Relaxed structures: PuPt2

In PuPt2, one Pt atom in 16 was replaced by Al or Co. All runs used one cell of 24 atoms, in which the atoms and the lattice relaxed.

Al substituting for Pt in PuPt2 (Fd-3m), 1 in 16, spin-polarized, relaxed in PBEsol:
{"group": "R-3m", "cell": {"a": 10.819, "c": 12.979}, "sites": [["Al", "3b", 0, 0, 0.5], ["Pt", "9d", 0, 0.5, 0.5], ["Pt", "18f", 0, 0.2496, 0], ["Pt", "18h", 0.0843, 0.1687, 0.6557], ["Pu", "6c", 0, 0, 0.1268], ["Pu", "18h", 0.0104, 0.5052, 0.8774]]}

Al substituting for Pt in PuPt2 (Fd-3m), 1 in 16, spin-polarized, relaxed in r2SCAN:
{"group": "R-3m", "cell": {"a": 10.983, "c": 13.113}, "sites": [["Al", "3b", 0, 0, 0.5], ["Pt", "9d", 0, 0.5, 0.5], ["Pt", "18f", 0, 0.2504, 0], ["Pt", "18h", 0.0844, 0.1688, 0.6537], ["Pu", "6c", 0, 0, 0.1224], ["Pu", "18h", 0.0154, 0.5077, 0.8774]]}

Co substituting for Pt in PuPt2 (Fd-3m), 1 in 16, spin-polarized, relaxed in PBEsol (doubtful):
{"group": "R-3m", "cell": {"a": 10.734, "c": 13.034}, "sites": [["Co", "3b", 0, 0, 0.5], ["Pt", "9d", 0, 0.5, 0.5], ["Pt", "18f", 0, 0.2501, 0], ["Pt", "18h", 0.0829, 0.1659, 0.6594], ["Pu", "6c", 0, 0, 0.1271], ["Pu", "18h", 0.0002, 0.5001, 0.8757]]}
